Tetragonal Ca3LaPd4 from first principles

The starting structure is a calculated one from the Alexandria database (agm005966382).

We optimised the atoms and lattice with plane-wave PBEsol in VASP, keeping the symmetry. For comparison we relaxed it with the machine-learned potential MACE-MPA-0, r2SCAN (our DFT code) and SOGGA (VASP).

Computing times, on virtual CPUs of a shared AMD EPYC server
Method | k-points | One run
PBEsol (VASP) | 11×11×3 | not given
SOGGA (VASP) | 11×11×3 | not given
r2SCAN (our DFT code) | 11×11×3 | 26 s on 1 CPU
r2SCAN (VASP) | 11×11×3 | not given
HSE06 (our DFT code) | 9×9×3 | 2.2 min on 6 CPUs
MACE-MPA-0 | n/a | under 1 s on 1 CPU
One run is the wall time to compute the 8-atom cell from scratch, at fixed geometry with those k-points, plus any analysis of its bands, orbitals and charges, which differs between methods.

SOGGA is a GGA for solids, which keeps the gradient expansion to second order. The density of states is a broadened average over interpolated bands, and can be 20% or more from the value at the Fermi level itself.

The crystal is tetragonal (P4/mmm). Its primitive cell in extended XYZ format, in Å:
8
Lattice="3.5366 0 0 0 3.5366 0 0 0 13.8726" pbc="T T T"
Ca 0 0 0
Ca 0 0 3.377
Ca 0 0 10.495
Pd 1.768 1.768 1.7
Pd 1.768 1.768 12.172
Pd 1.768 1.768 5.188
Pd 1.768 1.768 8.685
La 0 0 6.936

Formation energy (eV/atom): PBEsol gives −0.647, MACE-MPA-0 gives −0.717, r2SCAN gives −0.708, SOGGA gives −0.582
Volume per atom (Å³): PBEsol gives 21.69, MACE-MPA-0 gives 22.81, r2SCAN gives 22.38, SOGGA gives 21.49
Bulk modulus (GPa): MACE-MPA-0 gives 56, r2SCAN gives 61
Density of states at E_F (states/eV per atom): PBEsol gives 0.36, r2SCAN gives 0.33, SOGGA gives 0.36
Shear modulus (GPa): MACE-MPA-0 gives 21, r2SCAN gives 24
Debye temperature from elasticity (K): MACE-MPA-0 gives 218, r2SCAN gives 232
Highest phonon at Γ (cm⁻¹): MACE-MPA-0 gives 203, r2SCAN gives 241

It has no band gap in PBEsol. It has none in HSE06 either.

At 0 K, PBEsol in our DFT code finds no imaginary vibration at the zone centre.